Relaxed structures from a DFT study of Cl on Sb's site in GaSb (F-43m)

They can include metastable forms and reference structures, such as a clean host or a free molecule. Learned potentials proposed many of the starting structures, and made any amorphous part.

A periodic cell (ClGa27Sb26, charge -2), relaxed in r2SCAN+rVV10:
54
Lattice="9.157 0 -9.157 0 9.157 -9.157 9.157 9.157 0" pbc="T T T"
Ga 15.328 15.325 -18.302
Ga 9.737 9.346 -17.752
Sb 13.845 13.758 -16.76
Sb 16.889 16.811 -16.792
Ga 11.609 9.422 -15.847
Ga 12.215 15.212 -15.27
Ga 15.267 18.23 -15.288
Ga 18.248 15.188 -15.197
Sb 13.524 10.407 -13.953
Sb 10.675 7.686 -13.865
Sb 7.626 10.636 -13.746
Sb 16.761 13.574 -13.705
Sb 13.753 16.72 -13.726
Sb 10.729 13.748 -13.642
Ga 12.203 6.212 -12.314
Ga 12.269 12.051 -12.291
Ga 9.174 9.085 -12.22
Ga 15.293 9.331 -12.199
Ga 15.266 15.148 -12.206
Ga 9.188 15.317 -12.159
Ga 12.193 18.232 -12.212
Sb 10.669 4.654 -10.831
Sb 7.608 7.583 -10.698
Sb 13.784 7.645 -10.727
Sb 4.582 10.644 -10.707
Sb 10.677 10.648 -10.689
Sb 13.772 13.576 -10.706
Sb 7.642 13.739 -10.686
Sb 10.693 16.805 -10.595
Sb 17.033 10.437 -10.454
Ga 9.16 6.068 -9.172
Ga 12.23 9.111 -9.176
Ga 15.365 12.065 -9.188
Ga 9.172 12.199 -9.152
Ga 12.288 15.198 -9.22
Ga 6.091 9.099 -9.139
Cl 10.515 3.005 -7.823
Sb 7.507 4.653 -7.657
Sb 10.691 7.59 -7.64
Sb 4.453 7.704 -7.63
Sb 13.742 10.649 -7.627
Sb 7.635 10.652 -7.642
Sb 10.688 13.751 -7.636
Ga 6.017 6.212 -6.124
Ga 9.153 9.108 -6.101
Ga 6.022 12.05 -6.057
Ga 12.208 12.201 -6.12
Ga 8.984 3.315 -5.947
Sb 4.576 4.593 -4.596
Sb 10.701 10.646 -4.588
Sb 7.609 7.64 -4.545
Ga 6.113 3.056 -3.067
Ga 9.139 12.065 -2.971
Ga 3.232 3.331 -0.199

A periodic cell (ClGa27Sb26, charge -2), relaxed in r2SCAN+rVV10:
54
Lattice="9.157 0 -9.157 0 9.157 -9.157 9.157 9.157 0" pbc="T T T"
Ga 15.316 15.298 -18.27
Ga 9.768 9.34 -17.698
Sb 16.877 16.801 -16.775
Sb 13.822 13.728 -16.73
Ga 11.648 9.422 -15.795
Ga 12.196 15.196 -15.256
Ga 15.252 18.212 -15.272
Ga 18.245 15.182 -15.183
Sb 13.551 10.393 -13.9
Sb 10.67 7.682 -13.849
Sb 7.602 10.63 -13.731
Sb 16.765 13.568 -13.688
Sb 13.741 16.699 -13.713
Sb 10.726 13.713 -13.635
Ga 12.202 6.212 -12.296
Ga 12.268 12.035 -12.263
Ga 9.162 9.084 -12.214
Ga 6.097 12.208 -12.196
Ga 15.259 15.134 -12.19
Ga 12.185 18.208 -12.196
Ga 15.312 9.309 -12.143
Ga 9.195 15.288 -12.144
Sb 10.66 4.664 -10.813
Sb 7.594 7.585 -10.69
Sb 13.78 7.629 -10.692
Sb 4.563 10.632 -10.689
Sb 10.668 10.632 -10.671
Sb 13.77 13.565 -10.682
Sb 7.638 13.726 -10.663
Sb 10.685 16.788 -10.576
Sb 17.046 10.428 -10.411
Ga 9.14 6.074 -9.155
Ga 12.221 9.101 -9.152
Ga 15.361 12.054 -9.16
Ga 12.279 15.182 -9.199
Ga 6.079 9.094 -9.123
Ga 9.164 12.183 -9.133
Cl 10.418 2.988 -7.887
Sb 7.489 4.659 -7.636
Sb 10.676 7.584 -7.619
Sb 4.447 7.691 -7.614
Sb 7.627 10.64 -7.622
Sb 13.731 10.641 -7.604
Sb 10.68 13.735 -7.616
Ga 6.01 6.214 -6.095
Ga 9.144 9.102 -6.074
Ga 12.198 12.192 -6.093
Ga 6.024 12.04 -6.03
Ga 8.966 3.301 -5.937
Sb 4.57 4.588 -4.576
Sb 10.693 10.638 -4.56
Sb 7.612 7.626 -4.511
Ga 9.134 12.059 -2.94
Ga 3.207 3.316 -0.178

A periodic cell (ClGa27Sb26, charge -3, atomic moments summing to 0.5 μB), relaxed in r2SCAN+rVV10:
54
Lattice="9.157 0 -9.157 0 9.157 -9.157 9.157 9.157 0" pbc="T T T"
Ga 9.148 9.551 -17.856
Sb 13.788 13.834 -16.744
Sb 16.727 16.85 -16.704
Ga 9.927 10.912 -15.816
Ga 9.078 6.142 -15.175
Ga 15.198 12.19 -15.205
Ga 6.005 9.134 -15.129
Ga 11.843 9.36 -15.125
Sb 10.392 13.484 -14.032
Sb 7.834 10.63 -13.904
Sb 13.644 10.696 -13.669
Sb 16.708 13.747 -13.661
Sb 13.575 16.757 -13.66
Sb 10.625 7.583 -13.573
Ga 12.074 12.339 -12.268
Ga 15.255 9.225 -12.173
Ga 9.332 15.303 -12.228
Ga 12.205 6.093 -12.133
Ga 9.034 9.104 -12.092
Ga 18.246 12.196 -12.14
Ga 15.158 15.277 -12.127
Sb 4.869 10.754 -10.959
Sb 10.629 10.714 -10.675
Sb 7.682 13.834 -10.702
Sb 10.636 4.596 -10.633
Sb 13.717 7.683 -10.639
Sb 16.725 10.72 -10.559
Sb 13.597 13.776 -10.619
Sb 7.542 7.58 -10.533
Sb 10.529 17.02 -10.495
Ga 6.098 3.22 -9.066
Ga 15.308 6.187 -9.126
Ga 2.979 6.261 -9.117
Ga 5.998 9.2 -9.088
Ga 12.178 9.229 -9.113
Ga 9.132 12.261 -9.13
Ga 9.079 6.041 -8.993
Cl 2.793 10.649 -8.559
Sb 10.654 7.665 -7.599
Sb 7.602 10.716 -7.6
Sb 13.726 10.733 -7.573
Sb 10.634 13.819 -7.583
Sb 4.415 7.791 -7.486
Sb 7.797 4.407 -7.367
Ga 6.103 6.154 -6.199
Ga 3.025 3.114 -6.07
Ga 12.064 6.02 -6.049
Ga 9.107 9.165 -6.046
Sb 4.605 4.644 -4.577
Sb 7.598 7.627 -4.521
Sb 10.648 10.728 -4.545
Ga 6.388 3.123 -3.292
Ga 2.991 0.064 -2.937
Ga 3.526 3.38 -0.409

A periodic cell (ClGa27Sb26), relaxed in r2SCAN+rVV10:
54
Lattice="9.157 0 -9.157 0 9.157 -9.157 9.157 9.157 0" pbc="T T T"
Cl 10.602 11.691 -16.867
Sb 13.847 13.836 -16.708
Sb 16.862 16.746 -16.682
Ga 6.144 9.165 -15.246
Sb 13.502 10.445 -13.985
Sb 10.6 7.56 -13.789
Sb 7.692 10.729 -13.77
Sb 16.732 13.543 -13.686
Sb 13.8 16.814 -13.684
Sb 10.775 13.838 -13.632
Ga 12.244 12.059 -12.311
Ga 9.165 9.139 -12.236
Ga 3.078 9.16 -12.182
Ga 15.256 9.217 -12.226
Ga 6.122 12.22 -12.202
Ga 15.271 15.167 -12.211
Ga 9.163 15.326 -12.137
Sb 10.602 4.668 -10.802
Sb 7.586 7.648 -10.736
Sb 13.753 7.628 -10.699
Sb 10.69 10.649 -10.699
Sb 13.798 13.542 -10.748
Sb 7.659 13.734 -10.665
Sb 4.55 10.729 -10.635
Sb 10.806 16.737 -10.619
Sb 17.004 10.431 -10.477
Ga 12.33 3.437 -9.281
Ga 9.136 6.168 -9.19
Ga 6.086 9.144 -9.162
Ga 12.224 9.131 -9.164
Ga 15.364 12.053 -9.196
Ga 9.173 12.17 -9.159
Ga 12.305 15.07 -9.227
Ga 6.186 15.327 -9.162
Ga 0.645 8.917 -8.528
Sb 7.523 4.674 -7.721
Sb 4.536 7.572 -7.717
Sb 10.687 7.628 -7.635
Sb 7.63 10.649 -7.64
Sb 13.755 10.652 -7.632
Sb 10.696 13.687 -7.632
Ga 2.483 8.931 -6.678
Ga 6.051 6.153 -6.093
Ga 12.25 6.184 -6.074
Ga 9.162 9.135 -6.101
Ga 6.016 12.057 -6.088
Ga 12.222 12.171 -6.103
Ga 9.041 3.441 -5.992
Ga 9.091 15.068 -6.03
Sb 4.579 4.565 -4.588
Sb 7.629 7.631 -4.571
Sb 10.695 10.652 -4.567
Ga 3.071 6.148 -3.115
Ga 9.125 12.053 -2.963

A periodic cell (ClGa64Sb63, charge -2), relaxed in r2SCAN+rVV10:
128
Lattice="-12.2093 0 12.2093 0 12.2093 12.2093 -12.2093 12.2093 0" pbc="T T T"
Ga -9.164 6.145 3.046
Ga -6.098 3.061 3.053
Ga -12.258 9.171 3.091
Ga -0.18 3.371 3.23
Sb -10.644 10.732 4.481
Sb -4.58 4.605 4.583
Sb -7.631 7.666 4.578
Sb -13.71 13.709 4.559
Ga -9.156 3.062 6.112
Ga -3.023 3.07 6.084
Ga -12.216 6.091 6.137
Ga -6.101 6.142 6.108
Ga -9.187 9.222 6.059
Ga -18.301 12.223 6.117
Ga -12.158 12.165 6.077
Sb -7.626 4.606 7.63
Sb -10.694 7.689 7.598
Sb -4.578 7.681 7.631
Sb -13.741 10.699 7.617
Sb -7.634 10.738 7.578
Sb -16.786 13.78 7.633
Sb -10.69 13.75 7.614
Sb -13.736 16.82 7.636
Ga -9.151 6.187 9.1
Ga -6.098 9.245 9.139
Ga -15.274 12.219 9.146
Ga -9.153 12.229 9.14
Ga -6.126 3.07 9.186
Ga -3.053 6.144 9.156
Ga -12.219 9.178 9.155
Ga -12.21 15.272 9.152
Sb -10.716 4.67 10.577
Sb -13.74 7.647 10.679
Sb -7.611 7.682 10.66
Sb -16.802 10.699 10.678
Sb -10.681 10.706 10.679
Sb -4.536 10.739 10.675
Sb -19.86 13.71 10.711
Sb -13.741 13.744 10.678
Sb -7.627 13.757 10.677
Sb -16.781 16.819 10.682
Sb -10.694 16.809 10.681
Sb -13.737 19.882 10.683
Ga -8.98 3.371 12.03
Ga -18.281 6.09 12.203
Ga -12.208 6.126 12.21
Ga -6.034 6.205 12.2
Ga -21.325 9.17 12.165
Ga -15.265 9.178 12.201
Ga -9.152 9.176 12.205
Ga -2.999 9.243 12.231
Ga -12.206 12.227 12.213
Ga -6.092 12.228 12.204
Ga -15.266 15.273 12.21
Ga -9.148 15.286 12.202
Ga -12.205 18.358 12.214
Ga -18.339 12.167 12.261
Ga -23.853 12.46 12.766
Sb -13.84 4.669 13.7
Sb -16.821 7.688 13.726
Sb -10.683 7.652 13.736
Sb -13.74 10.706 13.738
Sb -7.627 10.706 13.736
Sb -4.563 13.748 13.741
Sb -16.802 13.75 13.731
Sb -10.684 13.771 13.735
Sb -13.738 16.811 13.726
Sb -7.626 16.809 13.745
Sb -16.744 19.918 13.743
Sb -10.684 19.894 13.736
Sb -13.63 22.967 13.689
Sb -19.935 10.736 13.777
Cl -22.82 15.235 13.806
Sb -19.727 16.898 13.755
Ga -21.926 12.421 14.703
Ga -18.36 9.223 15.234
Ga -15.231 24.381 15.215
Ga -9.157 6.129 15.261
Ga -15.318 6.185 15.267
Ga -12.214 9.176 15.267
Ga -6.1 9.183 15.275
Ga -15.276 12.23 15.268
Ga -9.163 12.227 15.257
Ga -18.386 15.194 15.298
Ga -12.217 15.287 15.271
Ga -15.295 18.304 15.262
Sb -20.08 13.595 16.548
Sb -13.758 7.681 16.808
Sb -16.839 10.738 16.787
Sb -10.683 10.705 16.793
Sb -7.626 13.744 16.793
Sb -13.74 13.758 16.794
Sb -16.824 16.761 16.774
Sb -10.673 16.809 16.794
Sb -13.751 19.803 16.801
Sb -19.834 19.86 16.794
Sb -16.771 22.913 16.796
Sb -22.872 16.896 16.9
Ga -18.418 12.346 18.211
Ga -21.329 15.195 18.243
Ga -15.278 9.244 18.322
Ga -9.143 9.183 18.319
Ga -12.214 12.228 18.329
Ga -15.288 15.27 18.329
Ga -18.316 18.305 18.313
Ga -15.26 21.352 18.313
Ga -12.216 6.203 18.382
Sb -16.797 13.721 19.831
Sb -19.855 16.763 19.807
Sb -16.785 19.834 19.842
Sb -13.743 10.739 19.884
Sb -10.677 13.749 19.857
Sb -13.73 16.756 19.87
Sb -22.885 19.917 19.883
Sb -19.831 22.913 19.858
Ga -18.3 15.27 21.341
Ga -21.368 18.305 21.336
Ga -12.188 9.24 21.418
Ga -15.18 12.349 21.45
Ga -12.259 15.188 21.43
Ga -15.257 18.302 21.371
Ga -18.315 21.351 21.368
Ga -21.412 24.38 21.398
Sb -16.758 16.756 22.898
Sb -19.826 19.803 22.878
Sb -22.935 22.959 22.996
Sb -13.508 13.583 23.119
Ga -15.198 15.186 24.369

A periodic cell (ClGa64Sb63, charge -1, atomic moments summing to 0.6 μB), relaxed in r2SCAN+rVV10:
128
Lattice="-12.2093 0 12.2093 0 12.2093 12.2093 -12.2093 12.2093 0" pbc="T T T"
Ga -6.161 9.195 3.034
Ga -3.126 6.175 3.053
Sb -10.702 10.672 4.501
Sb -13.703 13.719 4.539
Sb -4.586 4.584 4.574
Sb -7.643 7.63 4.567
Ga -3.032 3.055 6.081
Ga -6.108 6.117 6.103
Ga -9.178 9.192 6.05
Ga -18.305 12.2 6.114
Ga -12.192 12.162 6.075
Ga -0.015 6.18 6.163
Sb -7.636 4.585 7.624
Sb -10.707 7.666 7.575
Sb -4.585 7.657 7.626
Sb -13.757 10.673 7.604
Sb -7.639 10.704 7.58
Sb -10.696 13.724 7.604
Sb -16.789 13.754 7.629
Sb -13.74 16.801 7.632
Ga -9.158 6.172 9.086
Ga -12.231 9.151 9.137
Ga -6.105 9.208 9.138
Ga -15.276 12.196 9.143
Ga -9.168 12.197 9.133
Ga -12.215 15.246 9.141
Ga -6.111 15.242 9.131
Ga -9.171 18.262 9.107
Ga -6.128 3.054 9.176
Ga -3.059 6.124 9.153
Sb -10.732 4.665 10.568
Sb -13.759 7.628 10.66
Sb -7.625 7.656 10.661
Sb -16.815 10.674 10.662
Sb -10.695 10.677 10.667
Sb -4.552 10.711 10.671
Sb -19.879 13.717 10.715
Sb -13.748 13.724 10.671
Sb -7.641 13.722 10.669
Sb -16.789 16.799 10.681
Sb -10.695 16.776 10.673
Sb -13.736 19.852 10.684
Ga -9.004 3.385 12.043
Ga -12.22 6.125 12.199
Ga -6.048 6.179 12.195
Ga -15.281 9.152 12.189
Ga -9.161 9.159 12.2
Ga -3.011 9.21 12.211
Ga -18.343 12.163 12.228
Ga -12.217 12.198 12.201
Ga -6.1 12.205 12.2
Ga -15.277 15.247 12.204
Ga -9.161 15.248 12.197
Ga -6.07 18.248 12.198
Ga -12.212 18.311 12.207
Ga -23.847 12.211 12.78
Sb -13.852 4.668 13.688
Sb -10.688 7.636 13.73
Sb -16.845 7.669 13.712
Sb -19.918 10.675 13.719
Sb -13.751 10.677 13.723
Sb -7.633 10.687 13.73
Sb -16.813 13.723 13.723
Sb -10.69 13.729 13.729
Sb -4.565 13.72 13.736
Cl -22.912 15.022 13.723
Sb -13.746 16.776 13.724
Sb -7.631 16.768 13.733
Sb -10.687 19.836 13.731
Sb -16.752 19.893 13.74
Sb -13.665 22.886 13.745
Sb -19.742 16.881 13.768
Ga -21.942 12.215 14.69
Ga -15.314 18.261 15.249
Ga -15.241 24.376 15.235
Ga -9.156 6.133 15.265
Ga -12.219 9.159 15.258
Ga -6.102 9.17 15.266
Ga -15.285 12.196 15.252
Ga -9.161 12.205 15.259
Ga -18.403 15.157 15.283
Ga -12.222 15.247 15.258
Ga -6.099 15.244 15.257
Ga -9.168 18.301 15.251
Ga -12.269 21.287 15.315
Ga -12.373 3.385 15.412
Sb -20.114 13.565 16.514
Sb -13.759 7.657 16.795
Sb -16.838 10.705 16.78
Sb -10.689 10.686 16.786
Sb -13.749 13.722 16.779
Sb -7.626 13.723 16.793
Sb -16.844 16.724 16.764
Sb -10.685 16.767 16.787
Sb -13.772 19.736 16.809
Sb -19.831 19.852 16.796
Sb -16.772 22.888 16.799
Sb -22.862 16.883 16.889
Ga -18.432 12.295 18.196
Ga -21.344 15.159 18.224
Ga -15.281 9.208 18.315
Ga -9.153 9.169 18.318
Ga -12.219 12.204 18.32
Ga -15.288 15.242 18.308
Ga -9.162 15.243 18.32
Ga -12.22 18.248 18.346
Ga -18.328 18.274 18.3
Ga -15.27 21.314 18.309
Sb -16.805 13.696 19.823
Sb -19.865 16.726 19.785
Sb -16.793 19.791 19.834
Sb -13.747 10.71 19.868
Sb -10.682 13.719 19.854
Sb -13.732 16.711 19.876
Sb -22.888 19.893 19.877
Sb -19.829 22.887 19.857
Ga -12.208 9.209 21.409
Ga -12.252 15.148 21.441
Ga -15.266 18.259 21.362
Ga -18.319 21.313 21.358
Ga -21.393 24.374 21.388
Ga -15.175 12.303 21.454
Sb -16.751 16.71 22.895
Sb -19.818 19.736 22.857
Sb -22.882 22.883 22.964
Sb -13.479 13.549 23.151
Ga -15.187 15.149 24.377
Ga -21.312 21.287 24.362

A periodic cell (ClGa64Sb63, charge +2), relaxed in r2SCAN+rVV10:
128
Lattice="-12.2093 0 12.2093 0 12.2093 12.2093 -12.2093 12.2093 0" pbc="T T T"
Ga -6.12 3.059 3.06
Ga -3.076 6.129 3.076
Ga -6.104 9.154 3.07
Ga -9.097 12.09 3.11
Ga -0.24 3.294 3.296
Sb -4.588 4.579 4.58
Sb -7.638 7.627 4.577
Sb -10.729 10.669 4.594
Sb -13.771 13.69 4.614
Ga -3.072 3.078 6.127
Ga -6.107 6.112 6.109
Ga -0.025 6.131 6.132
Ga -15.263 9.156 6.106
Ga -9.145 9.156 6.111
Ga -3.062 9.162 6.114
Ga -12.202 12.215 6.15
Ga -6.11 12.202 6.103
Ga -9.158 15.246 6.146
Sb -7.635 4.577 7.625
Sb -10.693 7.634 7.631
Sb -4.582 7.632 7.634
Sb -13.744 10.679 7.638
Sb -7.636 10.689 7.635
Sb -16.79 13.729 7.633
Sb -13.737 16.79 7.645
Sb -10.685 13.738 7.662
Ga -6.094 3.073 9.144
Ga -9.14 6.12 9.145
Ga -3.059 6.113 9.163
Ga -18.315 9.156 9.158
Ga -12.207 9.165 9.162
Ga -6.102 9.161 9.156
Ga -0.018 9.159 9.16
Ga -15.258 12.216 9.163
Ga -9.152 12.207 9.175
Ga -3.042 12.203 9.172
Ga -12.215 15.271 9.176
Ga -6.108 15.256 9.163
Ga -9.163 18.305 9.159
Sb -10.737 4.607 10.664
Sb -13.746 7.641 10.676
Sb -7.633 7.639 10.687
Sb -16.782 10.678 10.676
Sb -10.688 10.687 10.688
Sb -4.581 10.689 10.689
Sb -19.813 13.686 10.656
Sb -13.734 13.734 10.688
Sb -7.633 13.739 10.69
Sb -16.785 16.786 10.689
Sb -10.681 16.787 10.69
Sb -13.734 19.837 10.692
Ga -8.945 3.261 11.999
Ga -6.093 6.123 12.198
Ga -12.206 6.16 12.22
Ga -15.26 9.165 12.215
Ga -9.152 9.175 12.207
Ga -3.052 9.163 12.201
Ga -18.274 12.211 12.22
Ga -12.207 12.215 12.215
Ga -6.116 12.208 12.21
Ga -3.086 15.247 12.209
Ga -15.249 15.268 12.209
Ga -9.162 15.259 12.215
Ga -12.21 18.307 12.212
Ga -6.107 18.305 12.215
Ga -9.155 21.324 12.202
Ga -12.224 24.338 12.188
Sb -13.77 4.614 13.688
Sb -16.796 7.638 13.727
Sb -10.685 7.667 13.741
Sb -19.827 10.662 13.691
Sb -13.734 10.687 13.733
Sb -7.635 10.689 13.741
Cl -22.892 13.436 13.695
Sb -16.765 13.738 13.739
Sb -10.684 13.737 13.737
Sb -4.602 13.74 13.74
Sb -13.733 16.787 13.74
Sb -7.635 16.785 13.735
Sb -16.784 19.848 13.747
Sb -10.684 19.83 13.739
Sb -19.82 16.816 13.793
Sb -13.739 22.887 13.776
Ga -9.167 6.159 15.263
Ga -12.218 9.177 15.273
Ga -6.11 9.167 15.259
Ga -15.248 12.208 15.269
Ga -9.162 12.215 15.261
Ga -3.091 12.21 15.253
Ga -18.281 15.248 15.268
Ga -12.208 15.259 15.26
Ga -15.263 18.307 15.26
Ga -9.158 18.305 15.265
Ga -12.218 21.33 15.267
Sb -13.738 7.643 16.791
Sb -16.787 10.69 16.785
Sb -10.681 10.689 16.788
Sb -13.733 13.74 16.788
Sb -7.635 13.734 16.787
Sb -19.861 13.761 16.773
Sb -22.843 16.824 16.828
Sb -16.787 16.789 16.796
Sb -10.687 16.785 16.786
Sb -13.746 19.826 16.798
Sb -19.832 19.852 16.799
Sb -16.794 22.888 16.796
Ga -9.164 9.166 18.312
Ga -12.212 12.21 18.307
Ga -6.11 12.216 18.31
Ga -15.261 15.256 18.314
Ga -9.157 15.265 18.305
Ga -18.314 18.315 18.317
Ga -12.207 18.307 18.315
Sb -13.734 10.69 19.839
Sb -16.786 13.739 19.845
Sb -10.684 13.738 19.827
Sb -19.834 16.789 19.843
Sb -13.742 16.789 19.84
Sb -16.788 19.842 19.841
Sb -19.833 22.887 19.834
Sb -22.885 19.85 19.85
Ga -9.168 12.206 21.332
Ga -12.216 15.249 21.34
Ga -15.265 18.314 21.366
Sb -13.709 13.756 22.924
Sb -16.79 16.789 22.888
Sb -19.831 19.823 22.882
Sb -22.855 22.877 22.885

A periodic cell (ClGa64Sb63), relaxed in r2SCAN+rVV10:
128
Lattice="-12.2093 0 12.2093 0 12.2093 12.2093 -12.2093 12.2093 0" pbc="T T T"
Cl -11.241 13.06 2.058
Ga -6.103 3.056 3.053
Ga -9.149 6.104 3.055
Ga -0.13 3.15 3.174
Ga -9.103 12.06 3.165
Sb -4.558 4.584 4.555
Sb -7.615 7.641 4.561
Sb -10.711 10.615 4.629
Sb -13.766 13.697 4.604
Ga -6.101 0.005 6.104
Ga -9.143 3.064 6.11
Ga -3.058 3.062 6.107
Ga -12.205 6.101 6.107
Ga -6.086 6.111 6.083
Ga -9.137 9.126 6.128
Ga -12.203 12.204 6.123
Ga -9.157 15.255 6.107
Sb -7.608 4.596 7.62
Sb -10.682 7.624 7.631
Sb -4.569 7.638 7.62
Sb -13.738 10.681 7.632
Sb -7.621 10.7 7.608
Sb -16.781 13.738 7.623
Sb -10.679 13.736 7.634
Sb -13.715 16.792 7.608
Ga -15.249 6.11 9.149
Ga -3.033 6.11 9.137
Ga -18.308 9.169 9.149
Ga -12.202 9.16 9.149
Ga -6.093 9.179 9.139
Ga -15.259 12.215 9.149
Ga -12.127 3.13 9.172
Ga -6.1 3.052 9.15
Ga -9.15 6.107 9.15
Ga -9.149 12.206 9.154
Ga -21.284 12.296 9.173
Ga -12.209 15.265 9.155
Sb -10.539 4.531 10.724
Sb -13.728 7.635 10.677
Sb -7.609 7.643 10.656
Sb -16.79 10.697 10.678
Sb -10.676 10.683 10.678
Sb -4.564 10.696 10.672
Sb -13.735 13.74 10.679
Sb -7.626 13.737 10.678
Sb -19.897 13.891 10.738
Sb -16.78 16.806 10.66
Sb -10.679 16.789 10.679
Sb -13.719 19.847 10.668
Ga -12.12 6.105 12.114
Ga -18.328 12.297 12.12
Ga -18.311 6.104 12.206
Ga -6.1 6.111 12.199
Ga -9.144 9.149 12.195
Ga -3.082 9.121 12.184
Ga -15.255 9.17 12.195
Ga -0.116 12.064 12.171
Ga -12.204 12.215 12.199
Ga -6.104 12.206 12.202
Ga -15.27 15.273 12.195
Ga -9.155 15.261 12.206
Ga -3.06 15.254 12.203
Ga -12.21 18.313 12.204
Ga -9.158 21.353 12.205
Ga -21.689 14.97 12.544
Sb -13.69 4.596 13.65
Sb -19.876 16.747 13.595
Sb -16.778 7.637 13.722
Sb -10.675 7.632 13.726
Sb -19.826 10.72 13.663
Sb -13.732 10.693 13.727
Sb -7.629 10.683 13.728
Sb -16.797 13.748 13.719
Sb -10.681 13.738 13.732
Sb -4.584 13.737 13.729
Sb -13.736 16.788 13.728
Sb -7.628 16.788 13.731
Sb -16.791 19.833 13.733
Sb -10.678 19.833 13.732
Sb -13.798 22.816 13.76
Ga -15.229 6.102 15.241
Ga -18.315 9.185 15.242
Ga -12.194 9.171 15.243
Ga -15.259 12.234 15.24
Ga -18.326 15.343 15.182
Ga -21.275 18.315 15.175
Ga -6.1 9.159 15.254
Ga -9.148 12.214 15.255
Ga -3.076 12.201 15.25
Ga -12.206 15.27 15.257
Ga -15.267 18.309 15.255
Ga -12.217 21.328 15.266
Sb -19.846 13.793 16.724
Sb -22.814 16.804 16.738
Sb -13.723 7.647 16.77
Sb -16.778 10.7 16.768
Sb -10.677 10.692 16.783
Sb -13.731 13.742 16.782
Sb -7.627 13.74 16.786
Sb -16.79 16.785 16.782
Sb -10.676 16.788 16.787
Sb -19.837 19.845 16.781
Sb -13.745 19.82 16.794
Sb -16.792 22.89 16.79
Ga -12.196 6.102 18.277
Ga -15.258 9.168 18.308
Ga -9.146 9.17 18.308
Ga -18.323 12.229 18.274
Ga -12.193 12.229 18.311
Ga -15.255 15.27 18.31
Ga -18.309 18.32 18.303
Ga -15.261 21.364 18.311
Sb -13.723 10.699 19.831
Sb -16.781 13.738 19.833
Sb -10.67 13.746 19.845
Sb -19.835 16.79 19.831
Sb -13.725 16.784 19.844
Sb -22.885 19.846 19.829
Sb -16.787 19.84 19.839
Sb -19.84 22.906 19.845
Ga -12.195 9.185 21.369
Ga -15.228 12.227 21.38
Ga -18.311 15.262 21.359
Ga -21.365 18.314 21.359
Sb -13.674 13.79 22.899
Sb -16.782 16.791 22.884
Sb -19.833 19.841 22.883
Sb -22.829 22.933 22.881

A periodic cell (ClGa64Sb63, charge -2), relaxed in r2SCAN+rVV10:
128
Lattice="-12.2093 0 12.2093 0 12.2093 12.2093 -12.2093 12.2093 0" pbc="T T T"
Ga -9.165 6.138 3.044
Ga -6.097 3.064 3.051
Ga -0.181 3.391 3.234
Sb -10.645 10.709 4.48
Sb -13.696 13.709 4.541
Sb -4.576 4.602 4.579
Sb -7.63 7.655 4.575
Ga -9.16 3.066 6.113
Ga -3.021 3.068 6.078
Ga -12.213 6.098 6.132
Ga -6.101 6.138 6.107
Ga -9.173 9.217 6.062
Ga -18.306 12.226 6.116
Ga -12.156 12.169 6.069
Sb -7.628 4.603 7.629
Sb -10.687 7.689 7.594
Sb -4.578 7.675 7.629
Sb -13.74 10.708 7.61
Sb -7.629 10.735 7.585
Sb -16.786 13.775 7.631
Sb -10.687 13.751 7.607
Sb -13.734 16.817 7.632
Ga -9.146 6.191 9.105
Ga -12.219 9.186 9.149
Ga -6.094 9.241 9.139
Ga -15.274 12.223 9.149
Ga -9.158 12.234 9.139
Ga -6.132 3.07 9.188
Ga -15.261 6.103 9.161
Ga -3.056 6.14 9.155
Ga -12.208 15.275 9.15
Sb -10.715 4.678 10.582
Sb -13.743 7.657 10.674
Sb -7.609 7.687 10.659
Sb -16.806 10.705 10.679
Sb -10.681 10.706 10.675
Sb -4.537 10.734 10.673
Sb -19.872 13.707 10.717
Sb -13.741 13.748 10.676
Sb -7.624 13.748 10.675
Sb -16.784 16.816 10.683
Sb -10.686 16.802 10.68
Sb -13.732 19.867 10.682
Ga -8.983 3.379 12.037
Ga -18.287 6.096 12.207
Ga -12.211 6.141 12.211
Ga -6.039 6.208 12.197
Ga -15.273 9.185 12.204
Ga -9.152 9.184 12.206
Ga -3.002 9.23 12.22
Ga -12.211 12.229 12.21
Ga -6.089 12.231 12.207
Ga -15.268 15.276 12.213
Ga -9.149 15.281 12.203
Ga -12.203 18.347 12.215
Ga -18.348 12.17 12.264
Ga -23.876 12.413 12.756
Sb -13.84 4.68 13.701
Sb -16.825 7.688 13.731
Sb -10.681 7.661 13.736
Sb -13.741 10.705 13.736
Sb -7.621 10.706 13.734
Sb -4.556 13.748 13.738
Sb -16.808 13.751 13.729
Sb -10.682 13.759 13.734
Sb -13.735 16.804 13.731
Sb -7.626 16.802 13.74
Sb -16.74 19.912 13.74
Sb -10.682 19.879 13.732
Sb -13.628 22.933 13.692
Sb -19.937 10.715 13.774
Cl -22.822 15.17 13.812
Sb -19.73 16.906 13.755
Ga -21.913 12.373 14.72
Ga -18.359 9.219 15.244
Ga -15.224 24.381 15.208
Ga -9.156 6.141 15.266
Ga -15.317 6.193 15.275
Ga -12.215 9.184 15.271
Ga -6.094 9.19 15.275
Ga -15.28 12.232 15.263
Ga -9.159 12.229 15.262
Ga -18.376 15.215 15.296
Ga -12.216 15.281 15.271
Ga -15.287 18.309 15.265
Ga -12.254 21.362 15.3
Sb -20.072 13.63 16.552
Sb -13.759 7.686 16.809
Sb -16.831 10.733 16.787
Sb -10.682 10.707 16.797
Sb -13.742 13.748 16.793
Sb -7.624 13.747 16.793
Sb -16.816 16.77 16.774
Sb -10.676 16.805 16.79
Sb -13.75 19.806 16.802
Sb -19.83 19.869 16.797
Sb -16.764 22.921 16.794
Sb -22.872 16.909 16.902
Ga -18.415 12.328 18.213
Ga -15.281 9.241 18.326
Ga -9.147 9.188 18.327
Ga -12.213 12.231 18.333
Ga -21.333 15.215 18.252
Ga -15.281 15.276 18.323
Ga -18.317 18.313 18.314
Ga -15.261 21.362 18.314
Ga -12.224 6.21 18.382
Sb -16.799 13.732 19.828
Sb -19.852 16.768 19.809
Sb -16.787 19.839 19.841
Sb -13.743 10.732 19.879
Sb -10.678 13.75 19.86
Sb -13.73 16.767 19.862
Sb -22.885 19.91 19.887
Sb -19.833 22.918 19.862
Ga -18.307 15.277 21.35
Ga -21.365 18.308 21.342
Ga -12.197 9.23 21.417
Ga -15.183 12.332 21.445
Ga -12.257 15.209 21.421
Ga -18.317 21.359 21.371
Ga -21.42 24.381 21.403
Sb -16.763 16.765 22.897
Sb -19.825 19.803 22.879
Sb -22.937 22.938 22.998
Sb -13.518 13.622 23.105
Ga -15.207 15.207 24.372
Ga -21.328 21.367 24.374
